Relaxed structures: TaVS5

Hydrostatic pressure was applied to TaVS5. The atoms and the lattice relaxed at each pressure.

TaVS5 (I4mm), at 2 GPa, relaxed in PBEsol (GPAW):
{"group": "I4mm", "cell": {"a": 6.242, "c": 10.757}, "sites": [["S", "2a", 0, 0, 0.0053], ["S", "8c", 0.2444, 0.2444, 0.2482], ["Ta", "2a", 0, 0, 0.7986], ["V", "2a", 0, 0, 0.2035]]}

TaVS5 (I4mm), at 4 GPa, relaxed in PBEsol (GPAW):
{"group": "I4mm", "cell": {"a": 6.252, "c": 10.305}, "sites": [["S", "2a", 0, 0, 0.005], ["S", "8c", 0.2439, 0.2439, 0.2487], ["Ta", "2a", 0, 0, 0.7914], ["V", "2a", 0, 0, 0.2088]]}

TaVS5 (I4mm), at 4 GPa, relaxed in PBE (CP2K):
{"group": "I4mm", "cell": {"a": 6.315, "c": 10.307}, "sites": [["S", "2a", 0, 0, 0.0045], ["S", "8c", 0.2447, 0.2447, 0.2487], ["Ta", "2a", 0, 0, 0.7902], ["V", "2a", 0, 0, 0.2103]]}

TaVS5 (I4mm), at 8 GPa, relaxed in PBEsol (GPAW):
{"group": "I4mm", "cell": {"a": 6.367, "c": 7.346}, "sites": [["S", "2a", 0, 0, 0.9977], ["S", "8c", 0.2454, 0.2454, 0.2577], ["Ta", "2a", 0, 0, 0.701], ["V", "2a", 0, 0, 0.2706]]}

TaVS5 (I4mm), at 8 GPa, relaxed in PBE (CP2K):
{"group": "I4mm", "cell": {"a": 6.421, "c": 7.857}, "sites": [["S", "2a", 0, 0, 0], ["S", "8c", 0.2454, 0.2454, 0.255], ["Ta", "2a", 0, 0, 0.7234], ["V", "2a", 0, 0, 0.2566]]}
